Relaxed structures: VCr4Al

The outermost plane of Cr on both faces of a (101) film of VCr4Al was replaced by Mn, Fe or W. The film has 18 atoms in its cell. They relaxed, at the in-plane lattice that an earlier step gave it.

A (101) film of VCr4Al, about 8 Å thick, spin-polarized, relaxed in PBEsol:
18
Lattice="9.1647 0 0 0 2.8808 0 0 0 20.2741" pbc="T T F"
Cr 5.991 0 6.699
Cr 1.093 1.44 6.739
Al 3.851 1.44 7.276
V 8.276 0 7.372
Cr 1.789 0 8.171
Cr 6.439 1.44 8.349
Cr 4.714 0 9.307
Cr 0.055 1.44 9.27
V 7.354 0 10.137
Al 2.771 1.44 10.137
Cr 0.829 0 10.967
Cr 5.488 1.44 11.004
Cr 8.269 1.44 11.926
Cr 3.754 0 12.103
V 6.432 0 12.903
Al 1.692 1.44 12.998
Cr 4.45 1.44 13.535
Cr 8.717 0 13.575

A (101) film of VCr4Al, about 8 Å thick, spin-polarized, relaxed in r2SCAN (doubtful):
18
Lattice="9.1647 0 0 0 2.8808 0 0 0 20.2741" pbc="T T F"
Cr 6.144 0 6.158
Cr 1.221 1.44 6.351
Al 3.967 1.44 6.936
V 8.439 0 7.4
Cr 2.012 0 8.137
Cr 6.488 1.44 8.281
Cr 4.671 0 9.156
Cr 0.137 1.44 9.194
V 7.354 0 10.137
Al 2.771 1.44 10.137
Cr 0.871 0 11.118
Cr 5.406 1.44 11.08
Cr 8.219 1.44 11.993
Cr 3.531 0 12.137
V 6.268 0 12.874
Al 1.576 1.44 13.338
Cr 4.321 1.44 13.923
Cr 8.563 0 14.116

A (101) film of VCr4Al, about 8 Å thick, with Mn for the outermost Cr, spin-polarized, relaxed in PBEsol (doubtful):
18
Lattice="9.1647 0 0 0 2.8808 0 0 0 19.8768" pbc="T T F"
Mn 5.751 0 6.413
Mn 0.95 1.44 6.464
Al 3.716 1.44 7.099
V 8.223 0 7.223
Cr 1.743 0 8.041
Cr 6.421 1.44 8.171
Cr 0.071 1.44 9.042
Cr 4.735 0 9.069
V 7.354 0 9.938
Al 2.771 1.44 9.938
Cr 0.808 0 10.808
Cr 5.472 1.44 10.835
Cr 8.286 1.44 11.705
Cr 3.799 0 11.835
V 6.485 0 12.654
Al 1.827 1.44 12.777
Mn 4.593 1.44 13.413
Mn 8.957 0 13.464

A (101) film of VCr4Al, about 8 Å thick, with Fe for the outermost Cr, spin-polarized, relaxed in PBEsol:
18
Lattice="9.1647 0 0 0 2.8808 0 0 0 19.8768" pbc="T T F"
Fe 5.771 0 6.478
Fe 0.923 1.44 6.508
Al 3.72 1.44 7.098
V 8.17 0 7.19
Cr 1.72 0 8.035
Cr 6.401 1.44 8.175
Cr 0.05 1.44 9.045
Cr 4.728 0 9.072
V 7.354 0 9.938
Al 2.771 1.44 9.938
Cr 0.815 0 10.805
Cr 5.493 1.44 10.832
Cr 8.306 1.44 11.702
Cr 3.822 0 11.842
V 6.538 0 12.687
Al 1.823 1.44 12.779
Fe 8.937 0 13.399
Fe 4.62 1.44 13.369

A (101) film of VCr4Al, about 8 Å thick, with Fe for the outermost Cr, spin-polarized, relaxed in r2SCAN (doubtful):
18
Lattice="9.1647 0 0 0 2.8808 0 0 0 19.8768" pbc="T T F"
Fe 0.865 1.44 6.083
Fe 5.806 0 6.29
Al 3.726 1.44 6.906
V 8.29 0 7.01
Cr 1.763 0 7.999
Cr 6.444 1.44 8.096
Cr 4.69 0 8.971
Cr 0.036 1.44 9.005
V 7.354 0 9.938
Al 2.771 1.44 9.938
Cr 0.852 0 10.906
Cr 5.507 1.44 10.872
Cr 8.263 1.44 11.781
Cr 3.78 0 11.878
V 6.417 0 12.867
Al 1.817 1.44 12.971
Fe 8.902 0 13.586
Fe 4.678 1.44 13.794

A (101) film of VCr4Al, about 8 Å thick, with W for the outermost Cr, relaxed in PBEsol:
18
Lattice="9.1647 0 0 0 2.8808 0 0 0 19.8768" pbc="T T F"
W 5.944 0 6.275
W 1.07 1.44 6.357
Al 3.806 1.44 7.051
V 8.22 0 7.187
Cr 1.813 0 8.014
Cr 6.42 1.44 8.18
Cr 4.71 0 9.079
Cr 0.084 1.44 9.07
V 7.354 0 9.938
Al 2.771 1.44 9.938
Cr 0.833 0 10.797
Cr 5.458 1.44 10.807
Cr 8.288 1.44 11.697
Cr 3.73 0 11.863
V 6.487 0 12.69
Al 1.736 1.44 12.826
W 4.473 1.44 13.52
W 8.764 0 13.602

A (101) film of VCr4Al, about 8 Å thick, with W for the outermost Cr, relaxed in r2SCAN (doubtful: the cells may be in different spin or electronic states, so their differences needn't come from the stated change):
18
Lattice="9.1647 0 0 0 2.8808 0 0 0 19.8768" pbc="T T F"
W 5.944 0 6.239
W 1.081 1.44 6.324
Al 3.813 1.44 7.044
V 8.218 0 7.16
Cr 1.813 0 7.996
Cr 6.416 1.44 8.159
Cr 4.706 0 9.074
Cr 0.094 1.44 9.069
V 7.354 0 9.938
Al 2.771 1.44 9.938
Cr 0.837 0 10.803
Cr 5.449 1.44 10.808
Cr 8.291 1.44 11.718
Cr 3.73 0 11.881
V 6.49 0 12.717
Al 1.729 1.44 12.833
W 8.763 0 13.638
W 4.462 1.44 13.553
